Relaxed structures: Ti4As3

In Ti4As3, one Ti atom in 16 was replaced by Sc, V or Mn. All runs used one cell of 28 atoms, in which the atoms and the lattice relaxed.

Ti4As3 (I-43d), relaxed in SOGGA11 (VASP):
{"group": "I-43d", "cell": {"a": 7.791}, "sites": [["As", "12a", 0, 0.25, 0.375], ["Ti", "16c", 0.0746, 0.0746, 0.0746]]}

Ti4As3 (I-43d), relaxed in HSE06 (our DFT code):
{"group": "I-43d", "cell": {"a": 7.614}, "sites": [["As", "12a", 0, 0.25, 0.375], ["Ti", "16c", 0.0742, 0.0742, 0.0742]]}

Ti4As3 (I-43d), relaxed in HISS (our DFT code):
{"group": "I-43d", "cell": {"a": 7.583}, "sites": [["As", "12a", 0, 0.25, 0.375], ["Ti", "16c", 0.0735, 0.0735, 0.0735]]}

Sc substituting for Ti in Ti4As3 (I-43d), 1 in 16, relaxed in r2SCAN (our DFT code):
{"group": "R3", "cell": {"a": 10.883, "c": 13.312}, "sites": [["As", "9b", 0.0391, 0.209, 0.4598], ["As", "9b", 0.0414, 0.8339, 0.7085], ["As", "9b", 0.0418, 0.8301, 0.2073], ["As", "9b", 0.0429, 0.2095, 0.958], ["Sc", "3a", 0, 0, 0.3224], ["Ti", "3a", 0, 0, 0.0713], ["Ti", "3a", 0, 0, 0.5762], ["Ti", "3a", 0, 0, 0.8254], ["Ti", "9b", 0.1112, 0.7332, 0.0589], ["Ti", "9b", 0.1164, 0.3823, 0.3091], ["Ti", "9b", 0.1174, 0.3838, 0.8079], ["Ti", "9b", 0.119, 0.7351, 0.5588]]}

Sc substituting for Ti in Ti4As3 (I-43d), 1 in 16, relaxed in PBEsol (our DFT code):
{"group": "R3", "cell": {"a": 10.777, "c": 13.192}, "sites": [["As", "9b", 0.0393, 0.2092, 0.4599], ["As", "9b", 0.0415, 0.8338, 0.7085], ["As", "9b", 0.0421, 0.8302, 0.207], ["As", "9b", 0.0429, 0.2094, 0.9581], ["Sc", "3a", 0, 0, 0.3222], ["Ti", "3a", 0, 0, 0.0717], ["Ti", "3a", 0, 0, 0.5755], ["Ti", "3a", 0, 0, 0.825], ["Ti", "9b", 0.1127, 0.7334, 0.0587], ["Ti", "9b", 0.1167, 0.3821, 0.3093], ["Ti", "9b", 0.1177, 0.3836, 0.8082], ["Ti", "9b", 0.1191, 0.7357, 0.5588]]}

Sc substituting for Ti in Ti4As3 (I-43d), 1 in 16, relaxed in SOGGA11 (VASP):
{"group": "R3", "cell": {"a": 11.063, "c": 13.535}, "sites": [["As", "9b", 0.0392, 0.2092, 0.4597], ["As", "9b", 0.0415, 0.8338, 0.7085], ["As", "9b", 0.0418, 0.83, 0.2073], ["As", "9b", 0.0427, 0.2092, 0.9581], ["Sc", "3a", 0, 0, 0.3222], ["Ti", "3a", 0, 0, 0.0715], ["Ti", "3a", 0, 0, 0.5755], ["Ti", "3a", 0, 0, 0.8248], ["Ti", "9b", 0.1121, 0.7337, 0.0589], ["Ti", "9b", 0.1168, 0.3822, 0.3091], ["Ti", "9b", 0.1174, 0.3834, 0.8083], ["Ti", "9b", 0.119, 0.7356, 0.5588]]}

Sc substituting for Ti in Ti4As3 (I-43d), 1 in 16, relaxed in HSE06 (our DFT code):
{"group": "R3", "cell": {"a": 10.821, "c": 13.227}, "sites": [["As", "9b", 0.0383, 0.2089, 0.4599], ["As", "9b", 0.0415, 0.8339, 0.7085], ["As", "9b", 0.0417, 0.8301, 0.2075], ["As", "9b", 0.043, 0.2094, 0.9579], ["Sc", "3a", 0, 0, 0.3222], ["Ti", "3a", 0, 0, 0.0704], ["Ti", "3a", 0, 0, 0.5757], ["Ti", "3a", 0, 0, 0.8245], ["Ti", "9b", 0.1107, 0.7339, 0.059], ["Ti", "9b", 0.1168, 0.382, 0.3095], ["Ti", "9b", 0.1177, 0.3834, 0.8082], ["Ti", "9b", 0.1194, 0.736, 0.5587]]}

Sc substituting for Ti in Ti4As3 (I-43d), 1 in 16, relaxed in HISS (our DFT code):
{"group": "R3", "cell": {"a": 10.784, "c": 13.167}, "sites": [["As", "9b", 0.0373, 0.2085, 0.4599], ["As", "9b", 0.0416, 0.8301, 0.2079], ["As", "9b", 0.0416, 0.834, 0.7085], ["As", "9b", 0.0428, 0.2093, 0.9576], ["Sc", "3a", 0, 0, 0.3222], ["Ti", "3a", 0, 0, 0.0695], ["Ti", "3a", 0, 0, 0.5753], ["Ti", "3a", 0, 0, 0.8236], ["Ti", "9b", 0.1092, 0.7347, 0.0589], ["Ti", "9b", 0.1171, 0.3819, 0.3101], ["Ti", "9b", 0.1177, 0.3829, 0.8082], ["Ti", "9b", 0.1195, 0.7365, 0.5587]]}

V substituting for Ti in Ti4As3 (I-43d), 1 in 16, relaxed in r2SCAN (our DFT code):
{"group": "R3", "cell": {"a": 10.813, "c": 13.253}, "sites": [["As", "9b", 0.1662, 0.7081, 0.4588], ["As", "9b", 0.1669, 0.4587, 0.2082], ["As", "9b", 0.1675, 0.4572, 0.7088], ["As", "9b", 0.17, 0.7082, 0.9575], ["Ti", "3a", 0, 0, 0.4219], ["Ti", "3a", 0, 0, 0.6762], ["Ti", "3a", 0, 0, 0.9277], ["Ti", "9b", 0.0486, 0.4491, 0.0259], ["Ti", "9b", 0.0492, 0.601, 0.2748], ["Ti", "9b", 0.0518, 0.4514, 0.5263], ["Ti", "9b", 0.0563, 0.6009, 0.7756], ["V", "3a", 0, 0, 0.1664]]}

V substituting for Ti in Ti4As3 (I-43d), 1 in 16, relaxed in PBEsol (our DFT code):
{"group": "R3", "cell": {"a": 10.711, "c": 13.127}, "sites": [["As", "9b", 0.1662, 0.708, 0.4588], ["As", "9b", 0.1666, 0.4588, 0.2084], ["As", "9b", 0.168, 0.4576, 0.7092], ["As", "9b", 0.1704, 0.7079, 0.957], ["Ti", "3a", 0, 0, 0.4233], ["Ti", "3a", 0, 0, 0.6762], ["Ti", "3a", 0, 0, 0.9274], ["Ti", "9b", 0.0485, 0.4496, 0.0258], ["Ti", "9b", 0.0491, 0.601, 0.2746], ["Ti", "9b", 0.0513, 0.4512, 0.5262], ["Ti", "9b", 0.0536, 0.5993, 0.7749], ["V", "3a", 0, 0, 0.1682]]}

V substituting for Ti in Ti4As3 (I-43d), 1 in 16, relaxed in SOGGA11 (VASP):
{"group": "R3", "cell": {"a": 10.995, "c": 13.474}, "sites": [["As", "9b", 0.1663, 0.7082, 0.4587], ["As", "9b", 0.1668, 0.4588, 0.2083], ["As", "9b", 0.1677, 0.4576, 0.7088], ["As", "9b", 0.1697, 0.7083, 0.9576], ["Ti", "3a", 0, 0, 0.4227], ["Ti", "3a", 0, 0, 0.676], ["Ti", "3a", 0, 0, 0.9272], ["Ti", "9b", 0.0488, 0.4496, 0.0256], ["Ti", "9b", 0.0492, 0.6007, 0.2748], ["Ti", "9b", 0.0511, 0.4511, 0.5257], ["Ti", "9b", 0.0548, 0.5999, 0.7757], ["V", "3a", 0, 0, 0.1688]]}

V substituting for Ti in Ti4As3 (I-43d), 1 in 16, relaxed in HSE06 (our DFT code):
{"group": "R3", "cell": {"a": 10.752, "c": 13.168}, "sites": [["As", "9b", 0.1661, 0.7081, 0.959], ["As", "9b", 0.1669, 0.4559, 0.2085], ["As", "9b", 0.1675, 0.4584, 0.7081], ["As", "9b", 0.1697, 0.7082, 0.458], ["Ti", "3a", 0, 0, 0.1776], ["Ti", "3a", 0, 0, 0.4298], ["Ti", "3a", 0, 0, 0.9215], ["Ti", "9b", 0.0479, 0.449, 0.526], ["Ti", "9b", 0.0492, 0.5994, 0.774], ["Ti", "9b", 0.0517, 0.4527, 0.0267], ["Ti", "9b", 0.0587, 0.6009, 0.2756], ["V", "3a", 0, 0, 0.6634]]}

Mn substituting for Ti in Ti4As3 (I-43d), 1 in 16, spin-polarized, relaxed in r2SCAN (our DFT code):
{"group": "R3", "cell": {"a": 10.85, "c": 13.275}, "sites": [["As", "9b", 0.0408, 0.8332, 0.7079], ["As", "9b", 0.0414, 0.2109, 0.459], ["As", "9b", 0.0417, 0.2082, 0.9581], ["As", "9b", 0.0422, 0.8356, 0.2092], ["Mn", "3a", 0, 0, 0.3303], ["Ti", "3a", 0, 0, 0.0743], ["Ti", "3a", 0, 0, 0.5726], ["Ti", "3a", 0, 0, 0.8248], ["Ti", "9b", 0.1156, 0.7333, 0.5585], ["Ti", "9b", 0.1166, 0.3826, 0.8075], ["Ti", "9b", 0.1169, 0.3851, 0.3077], ["Ti", "9b", 0.1182, 0.733, 0.0582]]}

Mn substituting for Ti in Ti4As3 (I-43d), 1 in 16, spin-polarized, relaxed in PBEsol (our DFT code):
{"group": "R3", "cell": {"a": 10.716, "c": 13.128}, "sites": [["As", "9b", 0.1651, 0.4558, 0.7089], ["As", "9b", 0.1662, 0.7076, 0.4591], ["As", "9b", 0.1668, 0.459, 0.2085], ["As", "9b", 0.1716, 0.7083, 0.956], ["Mn", "3a", 0, 0, 0.1659], ["Ti", "3a", 0, 0, 0.4242], ["Ti", "3a", 0, 0, 0.6758], ["Ti", "3a", 0, 0, 0.9298], ["Ti", "9b", 0.0482, 0.4503, 0.0258], ["Ti", "9b", 0.0484, 0.6006, 0.2749], ["Ti", "9b", 0.052, 0.4511, 0.5265], ["Ti", "9b", 0.0527, 0.5992, 0.7751]]}

Mn substituting for Ti in Ti4As3 (I-43d), 1 in 16, spin-polarized, relaxed in SOGGA11 (VASP):
{"group": "R3", "cell": {"a": 11.011, "c": 13.479}, "sites": [["As", "9b", 0.0411, 0.8331, 0.708], ["As", "9b", 0.0415, 0.2077, 0.9585], ["As", "9b", 0.0416, 0.2106, 0.4587], ["As", "9b", 0.0422, 0.8358, 0.2093], ["Mn", "3a", 0, 0, 0.3283], ["Ti", "3a", 0, 0, 0.0762], ["Ti", "3a", 0, 0, 0.5711], ["Ti", "3a", 0, 0, 0.8245], ["Ti", "9b", 0.1157, 0.7339, 0.5584], ["Ti", "9b", 0.1168, 0.382, 0.8083], ["Ti", "9b", 0.1173, 0.3845, 0.308], ["Ti", "9b", 0.1201, 0.7335, 0.0574]]}

Mn substituting for Ti in Ti4As3 (I-43d), 1 in 16, spin-polarized, relaxed in HSE06 (our DFT code) (doubtful):
{"group": "R3", "cell": {"a": 10.882, "c": 13.366}, "sites": [["As", "9b", 0.1657, 0.7074, 0.4582], ["As", "9b", 0.166, 0.4569, 0.7068], ["As", "9b", 0.1664, 0.4574, 0.2086], ["As", "9b", 0.1684, 0.7099, 0.9596], ["Mn", "3a", 0, 0, 0.1707], ["Ti", "3a", 0, 0, 0.4277], ["Ti", "3a", 0, 0, 0.6737], ["Ti", "3a", 0, 0, 0.9198], ["Ti", "9b", 0.0509, 0.4494, 0.0258], ["Ti", "9b", 0.051, 0.6025, 0.2757], ["Ti", "9b", 0.051, 0.4477, 0.5256], ["Ti", "9b", 0.0548, 0.6038, 0.7758]]}

Mn substituting for Ti in Ti4As3 (I-43d), 1 in 16, spin-polarized, relaxed in HISS (our DFT code) (doubtful):
{"group": "R3", "cell": {"a": 11.033, "c": 13.658}, "sites": [["As", "9b", 0.164, 0.456, 0.7059], ["As", "9b", 0.1665, 0.458, 0.2089], ["As", "9b", 0.1678, 0.7085, 0.4594], ["As", "9b", 0.17, 0.7126, 0.9603], ["Mn", "3a", 0, 0, 0.1685], ["Ti", "3a", 0, 0, 0.4211], ["Ti", "3a", 0, 0, 0.6705], ["Ti", "3a", 0, 0, 0.9177], ["Ti", "9b", 0.0517, 0.4488, 0.0257], ["Ti", "9b", 0.052, 0.4481, 0.5236], ["Ti", "9b", 0.0539, 0.6048, 0.279], ["Ti", "9b", 0.0568, 0.6063, 0.778]]}
